Relaxed structures: MoGaO3

In MoGaO3, a fraction x of the Ga atoms was replaced by In. Every composition used one cell of 10 atoms with 2 of these sites, and the atoms and the lattice relaxed.

MoGaO3 (P21/m), spin-polarized, not the ground state, relaxed in r2SCAN (our DFT code):
{"group": "P2_1/m", "cell": {"a": 5.28, "b": 3.317, "c": 7.541, "beta": 104.53}, "sites": [["Ga", "2e", 0.0044, 0.75, 0.1721], ["Mo", "2e", 0.4898, 0.75, 0.6793], ["O", "2e", 0.1477, 0.25, 0.1083], ["O", "2e", 0.2946, 0.25, 0.7534], ["O", "2e", 0.2964, 0.75, 0.3945]]}

MoGaO3 (P21/m), spin-polarized, not the ground state, relaxed in PBEsol (our DFT code):
{"group": "P2_1/m", "cell": {"a": 5.288, "b": 3.305, "c": 7.502, "beta": 104.44}, "sites": [["Ga", "2e", 0.0015, 0.75, 0.1735], ["Mo", "2e", 0.4919, 0.75, 0.679], ["O", "2e", 0.1511, 0.25, 0.1095], ["O", "2e", 0.2969, 0.25, 0.749], ["O", "2e", 0.2996, 0.75, 0.3962]]}

MoGaO3 (P21/m), spin-polarized, not the ground state, relaxed in r2SCAN+rVV10 (our DFT code):
{"group": "P2_1/m", "cell": {"a": 5.27, "b": 3.312, "c": 7.495, "beta": 104.36}, "sites": [["Ga", "2e", 0.004, 0.75, 0.1725], ["Mo", "2e", 0.4911, 0.75, 0.6799], ["O", "2e", 0.1476, 0.25, 0.108], ["O", "2e", 0.2947, 0.75, 0.3952], ["O", "2e", 0.2963, 0.25, 0.754]]}

MoGaO3 (P21/m), spin-polarized, not the ground state, relaxed in HSE12s (our DFT code):
{"group": "P2_1/m", "cell": {"a": 5.237, "b": 3.294, "c": 7.538, "beta": 104.73}, "sites": [["Ga", "2e", 0.0048, 0.75, 0.1717], ["Mo", "2e", 0.4892, 0.75, 0.6782], ["O", "2e", 0.1471, 0.25, 0.1087], ["O", "2e", 0.2943, 0.25, 0.754], ["O", "2e", 0.2973, 0.75, 0.3939]]}

MoGaO3 (P21/m), spin-polarized, not the ground state, relaxed in HSE06 (our DFT code):
{"group": "P2_1/m", "cell": {"a": 5.263, "b": 3.306, "c": 7.561, "beta": 104.65}, "sites": [["Ga", "2e", 0.0038, 0.75, 0.1724], ["Mo", "2e", 0.4902, 0.75, 0.6782], ["O", "2e", 0.1475, 0.25, 0.1091], ["O", "2e", 0.2955, 0.25, 0.7532], ["O", "2e", 0.2975, 0.75, 0.3946]]}

Mo2InGaO6 (Pm), spin-polarized, relaxed in optPBE-vdW (VASP):
{"group": "Pm", "cell": {"a": 5.463, "b": 3.235, "c": 7.832, "beta": 99.35}, "sites": [["Ga", "1b", 0.2287, 0.5, 0.1588], ["In", "1a", 0.6788, 0, 0.8654], ["Mo", "1a", 0.815, 0, 0.3401], ["Mo", "1b", 0.1469, 0.5, 0.6664], ["O", "1a", 0.0381, 0, 0.1477], ["O", "1a", 0.3492, 0, 0.6358], ["O", "1a", 0.8852, 0, 0.6091], ["O", "1b", 0.0539, 0.5, 0.3964], ["O", "1b", 0.2371, 0.5, 0.9104], ["O", "1b", 0.5672, 0.5, 0.2698]]}

Mo2InGaO6 (Pm), spin-polarized, relaxed in HSE12s (our DFT code):
{"group": "Pm", "cell": {"a": 5.349, "b": 3.214, "c": 7.688, "beta": 99.03}, "sites": [["Ga", "1b", 0.2282, 0.5, 0.1552], ["In", "1a", 0.6669, 0, 0.8564], ["Mo", "1a", 0.8162, 0, 0.3419], ["Mo", "1b", 0.1466, 0.5, 0.6645], ["O", "1a", 0.0491, 0, 0.1619], ["O", "1a", 0.3536, 0, 0.6383], ["O", "1a", 0.8832, 0, 0.6038], ["O", "1b", 0.0491, 0.5, 0.3963], ["O", "1b", 0.2384, 0.5, 0.914], ["O", "1b", 0.5686, 0.5, 0.2677]]}

Mo2InGaO6 (Pm), spin-polarized, relaxed in HSE06 (our DFT code):
{"group": "Pm", "cell": {"a": 5.357, "b": 3.222, "c": 7.715, "beta": 98.6}, "sites": [["Ga", "1b", 0.2285, 0.5, 0.1559], ["In", "1a", 0.661, 0, 0.8601], ["Mo", "1a", 0.8159, 0, 0.3428], ["Mo", "1b", 0.1462, 0.5, 0.6649], ["O", "1a", 0.0456, 0, 0.1591], ["O", "1a", 0.3524, 0, 0.6363], ["O", "1a", 0.8832, 0, 0.6029], ["O", "1b", 0.0507, 0.5, 0.3959], ["O", "1b", 0.2473, 0.5, 0.9144], ["O", "1b", 0.5692, 0.5, 0.2677]]}
